Relaxed structures: Mo2SSeTe2

Biaxial strain was applied to Mo2SSeTe2 in the (0001) plane. Positive strain is tensile. The atoms and the rest of the lattice relaxed, so that the only stress is the imposed one.

Mo2SSeTe2 (R3m), relaxed in r2SCAN+rVV10 (our DFT code):
{"group": "R3m", "cell": {"a": 3.39, "c": 40.031}, "sites": [["Mo", "3a", 0, 0, 0.1656], ["Mo", "3a", 0, 0, 0.6619], ["S", "3a", 0, 0, 0.2922], ["Se", "3a", 0, 0, 0.7921], ["Te", "3a", 0, 0, 0.3755], ["Te", "3a", 0, 0, 0.879]]}

Mo2SSeTe2 (R3m), relaxed in LDA (CP2K):
{"group": "R3m", "cell": {"a": 3.358, "c": 38.884}, "sites": [["Mo", "3a", 0, 0, 0.3388], ["Mo", "3a", 0, 0, 0.8342], ["S", "3a", 0, 0, 0.7092], ["Se", "3a", 0, 0, 0.2087], ["Te", "3a", 0, 0, 0.1192], ["Te", "3a", 0, 0, 0.6235]]}

Mo2SSeTe2 (R3m), -2.4% biaxial strain in the (0001) plane, relaxed in r2SCAN+rVV10 (our DFT code):
{"group": "R3m", "cell": {"a": 3.309, "c": 40.639}, "sites": [["Mo", "3a", 0, 0, 0.1656], ["Mo", "3a", 0, 0, 0.6618], ["S", "3a", 0, 0, 0.2921], ["Se", "3a", 0, 0, 0.792], ["Te", "3a", 0, 0, 0.3756], ["Te", "3a", 0, 0, 0.8792]]}

Mo2SSeTe2 (R3m), -2.4% biaxial strain in the (0001) plane, relaxed in rVV10 (our DFT code):
{"group": "R3m", "cell": {"a": 3.362, "c": 40.706}, "sites": [["Mo", "3a", 0, 0, 0.3384], ["Mo", "3a", 0, 0, 0.8343], ["S", "3a", 0, 0, 0.7084], ["Se", "3a", 0, 0, 0.2086], ["Te", "3a", 0, 0, 0.1201], ["Te", "3a", 0, 0, 0.6239]]}

Mo2SSeTe2 (R3m), -2.4% biaxial strain in the (0001) plane, relaxed in LDA (CP2K):
{"group": "R3m", "cell": {"a": 3.278, "c": 39.574}, "sites": [["Mo", "3a", 0, 0, 0.3389], ["Mo", "3a", 0, 0, 0.8341], ["S", "3a", 0, 0, 0.7093], ["Se", "3a", 0, 0, 0.2087], ["Te", "3a", 0, 0, 0.1191], ["Te", "3a", 0, 0, 0.6235]]}

Mo2SSeTe2 (R3m), -1.2% biaxial strain in the (0001) plane, relaxed in r2SCAN+rVV10 (our DFT code):
{"group": "R3m", "cell": {"a": 3.349, "c": 40.333}, "sites": [["Mo", "3a", 0, 0, 0.1656], ["Mo", "3a", 0, 0, 0.6619], ["S", "3a", 0, 0, 0.2922], ["Se", "3a", 0, 0, 0.792], ["Te", "3a", 0, 0, 0.3755], ["Te", "3a", 0, 0, 0.8791]]}

Mo2SSeTe2 (R3m), -1.2% biaxial strain in the (0001) plane, relaxed in rVV10 (our DFT code):
{"group": "R3m", "cell": {"a": 3.403, "c": 40.369}, "sites": [["Mo", "3a", 0, 0, 0.3384], ["Mo", "3a", 0, 0, 0.8343], ["S", "3a", 0, 0, 0.7084], ["Se", "3a", 0, 0, 0.2086], ["Te", "3a", 0, 0, 0.1201], ["Te", "3a", 0, 0, 0.6239]]}

Mo2SSeTe2 (R3m), -1.2% biaxial strain in the (0001) plane, relaxed in LDA (CP2K):
{"group": "R3m", "cell": {"a": 3.318, "c": 39.224}, "sites": [["Mo", "3a", 0, 0, 0.3389], ["Mo", "3a", 0, 0, 0.8342], ["S", "3a", 0, 0, 0.7092], ["Se", "3a", 0, 0, 0.2087], ["Te", "3a", 0, 0, 0.1192], ["Te", "3a", 0, 0, 0.6235]]}

Mo2SSeTe2 (R3m), +1.2% biaxial strain in the (0001) plane, relaxed in r2SCAN+rVV10 (our DFT code):
{"group": "R3m", "cell": {"a": 3.431, "c": 39.713}, "sites": [["Mo", "3a", 0, 0, 0.3381], ["Mo", "3a", 0, 0, 0.8344], ["S", "3a", 0, 0, 0.7078], ["Se", "3a", 0, 0, 0.2079], ["Te", "3a", 0, 0, 0.121], ["Te", "3a", 0, 0, 0.6245]]}

Mo2SSeTe2 (R3m), +1.2% biaxial strain in the (0001) plane, relaxed in rVV10 (our DFT code):
{"group": "R3m", "cell": {"a": 3.486, "c": 39.724}, "sites": [["Mo", "3a", 0, 0, 0.1656], ["Mo", "3a", 0, 0, 0.6617], ["S", "3a", 0, 0, 0.2917], ["Se", "3a", 0, 0, 0.7915], ["Te", "3a", 0, 0, 0.3761], ["Te", "3a", 0, 0, 0.8798]]}

Mo2SSeTe2 (R3m), +1.2% biaxial strain in the (0001) plane, relaxed in LDA (CP2K):
{"group": "R3m", "cell": {"a": 3.399, "c": 38.535}, "sites": [["Mo", "3a", 0, 0, 0.1658], ["Mo", "3a", 0, 0, 0.6612], ["S", "3a", 0, 0, 0.2908], ["Se", "3a", 0, 0, 0.7913], ["Te", "3a", 0, 0, 0.3765], ["Te", "3a", 0, 0, 0.8808]]}

Mo2SSeTe2 (R3m), +2.4% biaxial strain in the (0001) plane, relaxed in r2SCAN+rVV10 (our DFT code):
{"group": "R3m", "cell": {"a": 3.471, "c": 39.404}, "sites": [["Mo", "3a", 0, 0, 0.1656], ["Mo", "3a", 0, 0, 0.6619], ["S", "3a", 0, 0, 0.2923], ["Se", "3a", 0, 0, 0.7921], ["Te", "3a", 0, 0, 0.3755], ["Te", "3a", 0, 0, 0.879]]}

Mo2SSeTe2 (R3m), +2.4% biaxial strain in the (0001) plane, relaxed in rVV10 (our DFT code):
{"group": "R3m", "cell": {"a": 3.527, "c": 39.4}, "sites": [["Mo", "3a", 0, 0, 0.3383], ["Mo", "3a", 0, 0, 0.8344], ["S", "3a", 0, 0, 0.7083], ["Se", "3a", 0, 0, 0.2085], ["Te", "3a", 0, 0, 0.1202], ["Te", "3a", 0, 0, 0.6239]]}

Mo2SSeTe2 (R3m), +2.4% biaxial strain in the (0001) plane, relaxed in LDA (CP2K):
{"group": "R3m", "cell": {"a": 3.439, "c": 38.195}, "sites": [["Mo", "3a", 0, 0, 0.1657], ["Mo", "3a", 0, 0, 0.6612], ["S", "3a", 0, 0, 0.2909], ["Se", "3a", 0, 0, 0.7912], ["Te", "3a", 0, 0, 0.3766], ["Te", "3a", 0, 0, 0.8807]]}

Mo2SSeTe2 (R3m), +2.4% biaxial strain in the (0001) plane, other dimensions held, relaxed in r2SCAN+rVV10 (our DFT code):
{"group": "R3m", "cell": {"a": 3.471, "c": 40.003}, "sites": [["Mo", "3a", 0, 0, 0.1657], ["Mo", "3a", 0, 0, 0.6619], ["S", "3a", 0, 0, 0.2928], ["Se", "3a", 0, 0, 0.7927], ["Te", "3a", 0, 0, 0.3748], ["Te", "3a", 0, 0, 0.8784]]}

Mo2SSeTe2 (R3m), +2.4% biaxial strain in the (0001) plane, other dimensions held, relaxed in rVV10 (our DFT code):
{"group": "R3m", "cell": {"a": 3.527, "c": 40.051}, "sites": [["Mo", "3a", 0, 0, 0.3383], ["Mo", "3a", 0, 0, 0.8343], ["S", "3a", 0, 0, 0.7077], ["Se", "3a", 0, 0, 0.2079], ["Te", "3a", 0, 0, 0.1209], ["Te", "3a", 0, 0, 0.6245]]}

Mo2SSeTe2 (R3m), +2.4% biaxial strain in the (0001) plane, other dimensions held, relaxed in LDA (CP2K):
{"group": "R3m", "cell": {"a": 3.439, "c": 38.877}, "sites": [["Mo", "3a", 0, 0, 0.1659], ["Mo", "3a", 0, 0, 0.6612], ["S", "3a", 0, 0, 0.2914], ["Se", "3a", 0, 0, 0.792], ["Te", "3a", 0, 0, 0.3757], ["Te", "3a", 0, 0, 0.8801]]}
